Relaxed structures: AgAl3

In AgAl3, one Al atom in 24 (next to 4 Ag and 8 Al) was replaced by Ga, In or Pb. All runs used one cell of 32 atoms, in which the atoms and the lattice relaxed.

AgAl3 (Cmmm), relaxed in PBEsol (VASP):
{"group": "Cmmm", "cell": {"a": 5.642, "b": 8.004, "c": 2.885}, "sites": [["Ag", "2c", 0, 0.5, 0.5], ["Al", "2d", 0, 0, 0.5], ["Al", "4e", 0.25, 0.25, 0]]}

Ga substituting for Al (next to 4 Ag and 8 Al) in AgAl3 (Cmmm), 1 in 24, relaxed in PBEsol (VASP):
{"group": "C2/m", "cell": {"a": 11.284, "b": 11.539, "c": 9.774, "beta": 124.95}, "sites": [["Ag", "8j", 0.2454, 0.374, 0.7468], ["Ag", "8j", 0.2488, 0.1247, 0.7497], ["Al", "2b", 0, 0.5, 0], ["Al", "2c", 0, 0, 0.5], ["Al", "2d", 0, 0.5, 0.5], ["Al", "4e", 0.25, 0.25, 0], ["Al", "4f", 0.25, 0.25, 0.5], ["Al", "4g", 0, 0.2503, 0], ["Al", "4h", 0, 0.2492, 0.5], ["Al", "4i", 0.2496, 0.5, 0.999], ["Al", "4i", 0.2499, 0, 0.4995], ["Al", "8j", 0.0013, 0.3751, 0.2503], ["Al", "8j", 0.0014, 0.1251, 0.2499], ["Ga", "2a", 0, 0, 0]]}

In substituting for Al (next to 4 Ag and 8 Al) in AgAl3 (Cmmm), 1 in 24, relaxed in PBEsol (VASP):
{"group": "C2/m", "cell": {"a": 11.349, "b": 11.59, "c": 9.833, "beta": 125.11}, "sites": [["Ag", "8j", 0.0005, 0.1246, 0.7511], ["Ag", "8j", 0.0008, 0.3728, 0.2428], ["Al", "2a", 0, 0, 0], ["Al", "2b", 0, 0.5, 0], ["Al", "2c", 0, 0, 0.5], ["Al", "4e", 0.25, 0.25, 0], ["Al", "4f", 0.25, 0.25, 0.5], ["Al", "4g", 0, 0.2497, 0], ["Al", "4h", 0, 0.2453, 0.5], ["Al", "4i", 0.2445, 0, 0.4992], ["Al", "4i", 0.2496, 0.5, 0.999], ["Al", "8j", 0.2462, 0.128, 0.2458], ["Al", "8j", 0.2495, 0.1244, 0.7508], ["In", "2d", 0, 0.5, 0.5]]}

Pb substituting for Al (next to 4 Ag and 8 Al) in AgAl3 (Cmmm), 1 in 24, relaxed in PBEsol (VASP):
{"group": "C2/m", "cell": {"a": 11.438, "b": 11.596, "c": 9.88, "beta": 125.18}, "sites": [["Ag", "8j", 0.2341, 0.3712, 0.737], ["Ag", "8j", 0.2484, 0.1242, 0.747], ["Al", "2b", 0, 0.5, 0], ["Al", "2c", 0, 0, 0.5], ["Al", "2d", 0, 0.5, 0.5], ["Al", "4e", 0.25, 0.25, 0], ["Al", "4f", 0.25, 0.25, 0.5], ["Al", "4g", 0, 0.2587, 0], ["Al", "4h", 0, 0.2492, 0.5], ["Al", "4i", 0.2404, 0.5, 0.0008], ["Al", "4i", 0.2483, 0, 0.4962], ["Al", "8j", 0.0003, 0.1307, 0.2571], ["Al", "8j", 0.0034, 0.3762, 0.2519], ["Pb", "2a", 0, 0, 0]]}
